Computed properties of YCu2P2 (P4/nmm)

This crystal was derived from LaCu2P2 (P4/nmm) by replacing La by Y.

Structure relaxed by PBEsol in the program VASP. Also run on that structure: the hybrid HSE06 (VASP). Relaxed separately: the machine-learned potential PET-OMat-S and r2SCAN (VASP).

Computing times, on virtual CPUs of a shared Intel Xeon server
Method | k-points | One run
PBEsol (VASP) | 7×7×3 | 82 s on 2 CPUs
r2SCAN (VASP) | 7×7×3 | 1.7 min on 6 CPUs
HSE06 (VASP) | 8×8×4 | 28 min on 16 CPUs
PET-OMat-S | n/a | under 1 s on 1 CPU
One run is the wall time to compute the 10-atom cell from scratch, at fixed geometry with those k-points, plus any analysis of its bands, orbitals and charges, which differs between methods. HSE06 (VASP) takes its exact exchange from every second k-point along each axis.

The formation energy's elemental references include orthorhombic P. HSE06 tends to make a metal's bands too wide and its moments too large, so a GGA is often nearer to measurement. The density of states is a broadened average over interpolated bands, and can be 20% or more from the value at the Fermi level itself.

The crystal is tetragonal (P4/nmm). Its primitive cell in POSCAR format:
YCu2P2
1.0
4.0476 0 0
0 4.0476 0
0 0 9.2735
P Cu Y
4 4 2
Direct
0 0 0.5
0.5 0.5 0.5
0.5 0 0.8644
0 0.5 0.1356
0 0 0
0.5 0.5 0
0.5 0 0.6244
0 0.5 0.3756
0.5 0 0.2571
0 0.5 0.7429

Method | Formation energy (eV/atom) | Volume per atom (Å³) | Bulk modulus (GPa) | Density of states at E_F (states/eV per atom)
PBEsol | −0.682 | 15.19 | n/a | 0.21
HSE06 | n/a | n/a | n/a | 0.13
PET-OMat-S | −0.636 | 15.74 | 106 | n/a
r2SCAN | −0.688 | 15.66 | n/a | 0.17

It has no band gap in PBEsol. It has none in HSE06 either.

At 0 K, PET-OMat-S finds a vibration that is very soft or unstable.